Crystal record: Sc3TiBi2P2 (P3m1)

This crystal was built from Hf3TiBi2P2 (P3m1) by replacing Hf by Sc.

How was it computed?
Structure relaxed by r2SCAN in a DFT program. Relaxed separately: the hybrid HSE06 and PBEsol.

Computing times, on virtual CPUs of a shared AMD EPYC server
Method | k-points | One run
r2SCAN | 11×11×3 | 65 s on 1 CPU
PBEsol | 11×11×3 | 41 s on 1 CPU
HSE06 | 9×9×3 | 2 min on 6 CPUs
PBEsol+DMFT (w2dynamics) | 10×10×2 | not given
One run is the wall time to compute the 8-atom cell from scratch, at fixed geometry with those k-points, plus any analysis of its bands, orbitals and charges, which differs between methods. DMFT's k-points and times are for primitive cells, which can have fewer atoms, and one run covers its bands and all the iterations of its loop.

The formation energy's elemental references include orthorhombic P. HSE06 tends to make a metal's bands too wide and its moments too large, so a GGA is often nearer to measurement. The density of states is a broadened average over interpolated bands, and can be 20% or more from the value at the Fermi level itself.

What does the calculation predict?
Property | r2SCAN | HSE06 | PBEsol
Formation energy (eV/atom) | −1.130 | −1.120 | −1.057
Volume per atom (Å³) | 21.50 | 21.24 | 20.74
Bulk modulus (GPa) | n/a | n/a | 88
Density of states at E_F (states/eV per atom) | 0.70 | 0.58 | 0.77
Shear modulus (GPa) | n/a | n/a | 31
Debye temperature from elasticity (K) | n/a | n/a | 263

It has no band gap in r2SCAN, and the states at the Fermi level are mainly Sc d and Ti d. It has none in HSE06 either. Dynamical mean-field theory (PBEsol+DMFT in w2dynamics; U = 3.7 eV and J = 0.57 eV on Ti d; a static U of 2 eV on P p) describes the paramagnet at 600 K. Such results depend on U and J, and some true Mott insulators stay metals. The paramagnet is a Fermi liquid. It has a mass enhancement of 1.1 and no large unscreened d moment.

What is known of its stability?
At 0 K, r2SCAN finds no imaginary vibration at the zone centre.

Where are the atoms?
{"space_group": "P3m1 (No. 156)", "abc_angstrom": [3.812, 3.812, 13.672], "angles": [90, 90, 120], "sites": [["P", "1c", 0.6667, 0.3333, 0.4123], ["P", "1c", 0.6667, 0.3333, 0.8971], ["Ti", "1b", 0.3333, 0.6667, 0.8068], ["Sc", "1a", 0, 0, 0.0005], ["Sc", "1a", 0, 0, 0.3077], ["Sc", "1b", 0.3333, 0.6667, 0.5171], ["Bi", "1a", 0, 0, 0.6695], ["Bi", "1b", 0.3333, 0.6667, 0.1545]]}